Relaxed structures: In2SeS

Sheets with different numbers of (001) layers were taken from layered In2SeS, stacked as in the bulk. Indices refer to the conventional cell of the ordered crystal (Cm). On the hexagonal axes of the simpler crystal in which S and Se aren't told apart, (001) is of the type {0001}. Each sheet stands free in vacuum, and its atoms and in-plane lattice relaxed.

In2SeS (Cm), relaxed in PBE+D3(BJ) (VASP):
{"group": "Cm", "cell": {"a": 20.543, "b": 3.961, "c": 8.511, "beta": 105.89}, "sites": [["In", "2a", 0.0014, 0, 0.001], ["In", "2a", 0.1286, 0.5, 0.6596], ["In", "2a", 0.1683, 0.5, 0.0009], ["In", "2a", 0.2929, 0, 0.6583], ["In", "2a", 0.3317, 0, 0.9998], ["In", "2a", 0.4635, 0.5, 0.6596], ["S", "2a", 0.0583, 0, 0.5189], ["S", "2a", 0.2224, 0.5, 0.5176], ["S", "2a", 0.2941, 0.5, 0.1414], ["Se", "2a", 0.1315, 0, 0.1639], ["Se", "2a", 0.3878, 0, 0.4996], ["Se", "2a", 0.4618, 0, 0.1601]]}

A sheet of In2SeS (Cm), 1 layer, relaxed in PBE+D3(BJ) (VASP):
12
Lattice="10.435 -0.0007 0 -0.7483 3.8809 0 0 0 18.4391" pbc="T T F"
Se 3.012 2.593 6.484
S 6.774 1.306 6.631
S 0.017 0.003 6.655
In 2.242 0.432 7.82
In 8.982 1.732 7.81
In 5.291 3.033 7.786
In 2.264 0.436 10.618
In 8.958 1.727 10.604
In 5.289 3.032 10.584
S 6.74 1.3 11.754
Se 3.051 2.601 11.932
Se 0.01 0.002 11.955

A sheet of In2SeS (Cm), 2 layers, relaxed in PBE+D3(BJ) (VASP):
24
Lattice="10.4434 -0.0017 0 -0.7492 3.8861 0 0 0 26.6253" pbc="T T F"
Se 3.016 2.597 6.474
S 0.01 0.002 6.646
S 6.776 1.306 6.628
In 2.239 0.432 7.801
In 8.986 1.733 7.804
In 5.294 3.036 7.781
In 2.257 0.435 10.596
In 8.965 1.729 10.598
In 5.292 3.036 10.578
S 6.746 1.301 11.744
Se 0.009 0.002 11.937
Se 3.042 2.602 11.903
Se 5.31 3.039 14.693
S 9.06 1.747 14.839
S 2.303 0.444 14.856
In 4.534 0.874 16.012
In 0.83 2.175 16.004
In 7.584 3.477 15.992
In 4.555 0.878 18.81
In 0.809 2.171 18.798
In 7.582 3.477 18.788
S 9.036 1.742 19.952
Se 2.298 0.443 20.144
Se 5.338 3.044 20.126
